Relaxed structures: MgPbCdSnTe4

In MgPbCdSnTe4, every Sn atom was replaced by Cu or Zn. Each began in the structure of MgPbCdSnTe4, and the atoms and the lattice relaxed within its symmetry.

MgPbCdCuTe4 (P2/m), unstable to distortion according to a learned potential, relaxed in PBEsol (our DFT code):
{"group": "P2/m", "cell": {"a": 7.508, "b": 4.113, "c": 7.561, "beta": 110.56}, "sites": [["Cd", "1e", 0.5, 0.5, 0], ["Cu", "1g", 0.5, 0, 0.5], ["Mg", "1a", 0, 0, 0], ["Pb", "1f", 0, 0.5, 0.5], ["Te", "2m", 0.2425, 0, 0.7914], ["Te", "2n", 0.2991, 0.5, 0.2893]]}

MgPbCdCuTe4 (P2/m), unstable to distortion according to a learned potential, relaxed in HSE06 (our DFT code):
{"group": "P2/m", "cell": {"a": 7.643, "b": 4.148, "c": 7.758, "beta": 111.77}, "sites": [["Cd", "1e", 0.5, 0.5, 0], ["Cu", "1g", 0.5, 0, 0.5], ["Mg", "1a", 0, 0, 0], ["Pb", "1f", 0, 0.5, 0.5], ["Te", "2m", 0.2354, 0, 0.7995], ["Te", "2n", 0.2952, 0.5, 0.2888]]}

MgPbCdZnTe4 (P2/m), unstable to distortion according to a learned potential, relaxed in PBEsol (our DFT code):
{"group": "P2/m", "cell": {"a": 7.414, "b": 4.246, "c": 7.414, "beta": 109.39}, "sites": [["Cd", "1f", 0, 0.5, 0.5], ["Mg", "1a", 0, 0, 0], ["Pb", "1e", 0.5, 0.5, 0], ["Te", "2m", 0.2285, 0, 0.7422], ["Te", "2n", 0.2622, 0.5, 0.2757], ["Zn", "1g", 0.5, 0, 0.5]]}

MgPbCdZnTe4 (P2/m), unstable to distortion according to a learned potential, relaxed in B3PW91 (VASP):
{"group": "P2/m", "cell": {"a": 7.591, "b": 4.266, "c": 7.674, "beta": 110.15}, "sites": [["Cd", "1e", 0.5, 0.5, 0], ["Mg", "1a", 0, 0, 0], ["Pb", "1f", 0, 0.5, 0.5], ["Te", "2m", 0.2415, 0, 0.7907], ["Te", "2n", 0.2858, 0.5, 0.2751], ["Zn", "1g", 0.5, 0, 0.5]]}

MgPbCdZnTe4 (P2/m), unstable to distortion according to a learned potential, relaxed in HSE06 (our DFT code):
{"group": "P2/m", "cell": {"a": 7.567, "b": 4.256, "c": 7.631, "beta": 110.08}, "sites": [["Cd", "1e", 0.5, 0.5, 0], ["Mg", "1a", 0, 0, 0], ["Pb", "1f", 0, 0.5, 0.5], ["Te", "2m", 0.2433, 0, 0.7887], ["Te", "2n", 0.2846, 0.5, 0.2737], ["Zn", "1g", 0.5, 0, 0.5]]}

MgPbCdZnTe4 (P2/m), held on the lattice of MgPbCdSnTe4, relaxed in r2SCAN (our DFT code):
{"group": "P2/m", "cell": {"a": 7.655, "b": 4.418, "c": 7.665, "beta": 109.53}, "sites": [["Cd", "1f", 0, 0.5, 0.5], ["Mg", "1a", 0, 0, 0], ["Pb", "1e", 0.5, 0.5, 0], ["Te", "2m", 0.2124, 0, 0.7579], ["Te", "2n", 0.2742, 0.5, 0.2882], ["Zn", "1g", 0.5, 0, 0.5]]}

MgPbCdZnTe4 (P2/m), held on the lattice of MgPbCdSnTe4, relaxed in PBEsol (our DFT code):
{"group": "P2/m", "cell": {"a": 7.537, "b": 4.375, "c": 7.575, "beta": 109.56}, "sites": [["Cd", "1f", 0, 0.5, 0.5], ["Mg", "1a", 0, 0, 0], ["Pb", "1e", 0.5, 0.5, 0], ["Te", "2m", 0.2184, 0, 0.751], ["Te", "2n", 0.2707, 0.5, 0.2851], ["Zn", "1g", 0.5, 0, 0.5]]}

MgPbCdZnTe4 (P2/m), held on the lattice of MgPbCdSnTe4, relaxed in B3PW91 (VASP):
{"group": "P2/m", "cell": {"a": 7.643, "b": 4.426, "c": 7.667, "beta": 109.57}, "sites": [["Cd", "1f", 0, 0.5, 0.5], ["Mg", "1a", 0, 0, 0], ["Pb", "1e", 0.5, 0.5, 0], ["Te", "2m", 0.2107, 0, 0.7596], ["Te", "2n", 0.2753, 0.5, 0.2892], ["Zn", "1g", 0.5, 0, 0.5]]}

MgPbCdZnTe4 (P2/m), held on the lattice of MgPbCdSnTe4, relaxed in HSE06 (our DFT code):
{"group": "P2/m", "cell": {"a": 7.625, "b": 4.411, "c": 7.653, "beta": 109.58}, "sites": [["Cd", "1f", 0, 0.5, 0.5], ["Mg", "1a", 0, 0, 0], ["Pb", "1e", 0.5, 0.5, 0], ["Te", "2m", 0.2117, 0, 0.7584], ["Te", "2n", 0.2746, 0.5, 0.2884], ["Zn", "1g", 0.5, 0, 0.5]]}
